Relaxed structures: SrCaPb2O6

In SrCaPb2O6, every Pb atom was replaced by Zr, Sn or Hf. Each began in the structure of SrCaPb2O6, and the atoms and the lattice relaxed within its symmetry.

SrCaHf2O6 (P4/mmm), held on the lattice of SrCaPb2O6, relaxed in PBEsol (VASP):
{"group": "P4/mmm", "cell": {"a": 4.215, "c": 8.427}, "sites": [["Ca", "1a", 0, 0, 0], ["Hf", "2h", 0.5, 0.5, 0.2476], ["O", "1c", 0.5, 0.5, 0], ["O", "1d", 0.5, 0.5, 0.5], ["O", "4i", 0, 0.5, 0.2466], ["Sr", "1b", 0, 0, 0.5]]}
